Relaxed structures: Ga3Al5N7As

One point defect at a time was put into Ga3Al5N7As: N vacancy (site 1 of 7); Li interstitial. The perfect cell has 32 atoms. Its lattice was held, and the atoms relaxed.

Ga3Al5N7As (Cm), relaxed in r2SCAN+D4:
{"group": "Cm", "cell": {"a": 21.706, "b": 3.23, "c": 5.588, "beta": 104.57}, "sites": [["Al", "2a", 0.1038, 0.5, 0.2727], ["Al", "2a", 0.1252, 0, 0.7861], ["Al", "2a", 0.2639, 0, 0.6393], ["Al", "2a", 0.376, 0.5, 0.543], ["Al", "2a", 0.4969, 0.5, 0.3361], ["As", "2a", 0.214, 0.5, 0.3865], ["Ga", "2a", 0.2554, 0.5, 0.0591], ["Ga", "2a", 0.382, 0, 0.051], ["Ga", "2a", 0.4993, 0, 0.8188], ["N", "2a", 0.0857, 0, 0.4279], ["N", "2a", 0.0932, 0.5, 0.9166], ["N", "2a", 0.2198, 0, 0.8805], ["N", "2a", 0.3507, 0.5, 0.1841], ["N", "2a", 0.3525, 0, 0.6879], ["N", "2a", 0.4664, 0.5, 0.6257], ["N", "2a", 0.4751, 0, 0.1447]]}

A neutral N vacancy (site 1 of 7) in Ga3Al5N7As (Cm), 32-atom cell, relaxed in r2SCAN:
31
Lattice="0 -6.4823 0 -1.4752 -3.2412 5.4043 -9.4443 1.6206 -5.4224" pbc="T T T"
Ga -9.718 -3.235 -4.402
N -7.803 -3.24 -3.922
N -7.808 -0.001 -3.921
Al -7.265 -1.62 -2.975
Al -7.401 -4.862 -2.877
N -5.368 -1.623 -2.457
N -5.449 -4.86 -2.418
Al -10.413 -1.619 -1.75
N -8.699 -4.862 -1.383
Al -4.967 -1.63 -0.658
Al -5.023 -4.853 -0.627
Al -8.635 -6.507 -0.361
Al -8.644 -3.218 -0.36
As -6.354 -6.514 0.124
N -3.275 -4.854 0.095
As -6.368 -3.21 0.135
N -3.245 -1.629 0.09
Ga -0.279 -1.626 1.018
Al -3.009 -6.483 1.121
Al -2.989 -3.24 1.151
N -1.191 -6.481 1.675
N -1.165 -3.242 1.745
Ga -5.985 -6.507 2.356
Ga -5.984 -3.216 2.365
N -4.024 -6.489 2.769
N -4.026 -3.234 2.783
Al -1.058 -6.484 3.571
Ga -3.636 -4.863 3.837
Ga -3.642 -8.101 3.852
N -1.755 -8.088 4.39
N -1.752 -4.877 4.385

A neutral N vacancy (site 1 of 7) in Ga3Al5N7As (Cm), 32-atom cell, relaxed in PBEsol:
31
Lattice="0 -6.455 0 -1.4771 -3.2275 5.4195 -9.4735 1.6138 -5.4423" pbc="T T T"
Ga -9.742 -3.223 -4.415
Ga -9.748 -0.005 -4.418
N -7.825 -3.228 -3.943
N -7.832 0.003 -3.942
Al -7.296 -1.611 -2.981
Al -7.425 -4.842 -2.886
N -5.383 -1.615 -2.472
N -5.465 -4.839 -2.425
Al -10.446 -1.614 -1.763
N -8.722 -4.84 -1.396
Al -4.961 -1.622 -0.674
Al -5.017 -4.832 -0.635
Al -8.687 -6.501 -0.385
Al -8.696 -3.183 -0.38
As -6.394 -6.49 0.126
N -3.277 -4.833 0.094
As -6.406 -3.191 0.138
N -3.248 -1.623 0.09
Al -3.016 -6.456 1.126
Al -2.993 -3.227 1.157
N -1.196 -6.454 1.68
N -1.167 -3.229 1.75
Ga -5.99 -6.48 2.364
Ga -5.987 -3.203 2.375
N -4.034 -6.464 2.776
N -4.033 -3.219 2.793
Al -1.06 -6.457 3.579
Ga -3.641 -8.066 3.868
Ga -3.638 -4.845 3.851
N -1.757 -8.054 4.412
N -1.76 -4.858 4.406

A neutral N vacancy (site 1 of 7) in Ga3Al5N7As (Cm), 32-atom cell, relaxed in r2SCAN+D4:
31
Lattice="0 -6.4595 0 -1.4732 -3.2298 5.3901 -9.4127 1.6149 -5.403" pbc="T T T"
Ga -9.685 -3.224 -4.384
N -7.777 -3.229 -3.905
N -7.782 -0.001 -3.904
Al -7.245 -1.615 -2.957
Al -7.377 -4.845 -2.862
N -5.349 -1.617 -2.452
N -5.431 -4.842 -2.411
Al -10.377 -1.613 -1.739
N -8.671 -4.846 -1.374
Al -4.948 -1.625 -0.657
Al -5.006 -4.835 -0.624
Al -8.614 -6.49 -0.356
Al -8.623 -3.201 -0.356
As -6.337 -6.493 0.122
N -3.264 -4.836 0.096
As -6.353 -3.196 0.134
N -3.232 -1.623 0.091
Ga -0.278 -1.62 1.017
Al -3.001 -6.46 1.119
Al -2.98 -3.229 1.15
N -1.189 -6.458 1.671
N -1.162 -3.231 1.742
Ga -5.966 -6.484 2.349
Ga -5.966 -3.205 2.358
N -4.012 -6.467 2.763
N -4.015 -3.222 2.777
Al -1.057 -6.461 3.562
Ga -3.632 -8.073 3.844
Ga -3.625 -4.846 3.828
N -1.751 -8.059 4.381
N -1.747 -4.859 4.376

A neutral Li interstitial in Ga3Al5N7As (Cm), 32-atom cell, relaxed in PBEsol:
33
Lattice="0 -6.455 0 -1.4771 -3.2275 5.4195 -9.4735 1.6138 -5.4423" pbc="T T T"
Ga -9.725 -3.278 -4.429
Ga -9.716 -0.047 -4.423
N -7.792 -3.294 -3.914
N -7.786 -0.031 -3.911
Al -7.375 -1.664 -2.854
Al -7.519 -4.889 -2.779
N -5.543 -4.89 -2.467
N -5.493 -1.664 -2.342
N -8.733 -4.889 -1.331
N -8.646 -1.664 -1.323
Al -4.827 -4.888 -0.745
Al -4.98 -1.664 -0.556
Al -8.585 -6.475 -0.319
Al -8.582 -3.305 -0.317
N -3.163 -4.889 0.126
N -3.215 -1.664 0.135
As -6.244 -6.376 0.219
As -6.246 -3.404 0.219
Li -7.259 -8.117 1.095
Al -2.965 -6.5 1.161
Al -2.957 -3.28 1.166
N -1.135 -6.506 1.71
N -1.123 -3.274 1.719
Ga -5.953 -6.449 2.502
Ga -5.958 -3.332 2.501
N -3.953 -6.494 2.827
N -3.964 -3.287 2.821
Al -1.068 -6.501 3.607
Al -1.002 -3.279 3.617
Ga -3.584 -8.125 3.879
Ga -3.602 -4.884 3.907
N -1.692 -8.125 4.417
N -1.7 -4.882 4.426

A neutral Li interstitial in Ga3Al5N7As (Cm), 32-atom cell, relaxed in r2SCAN+D4:
33
Lattice="0 -6.4595 0 -1.4732 -3.2298 5.3901 -9.4127 1.6149 -5.403" pbc="T T T"
Ga -9.644 -3.282 -4.412
Ga -9.681 -0.054 -4.395
N -7.718 -3.302 -3.887
N -7.786 -0.05 -3.893
Al -7.488 -4.929 -2.769
Al -7.334 -1.657 -2.837
N -5.56 -4.996 -2.435
N -5.478 -1.638 -2.319
Al -10.395 -1.64 -1.802
N -8.685 -4.9 -1.318
N -8.585 -1.637 -1.305
Al -4.827 -4.791 -0.737
Al -4.953 -1.756 -0.551
Al -8.434 -6.458 -0.297
Al -8.604 -3.294 -0.323
N -3.154 -4.888 0.123
N -3.183 -1.674 0.133
As -6.322 -3.41 0.212
As -6.073 -6.406 0.299
Li -7.208 -8.079 1.113
Al -2.934 -6.499 1.131
Al -2.95 -3.288 1.161
N -1.109 -6.505 1.678
N -1.128 -3.289 1.713
Ga -5.972 -3.351 2.455
Ga -5.887 -6.471 2.605
N -3.815 -6.476 2.806
N -3.996 -3.275 2.808
Al -1.076 -6.515 3.571
Ga -3.58 -8.106 3.857
Ga -3.57 -4.878 3.882
N -1.701 -8.13 4.38
N -1.662 -4.872 4.391
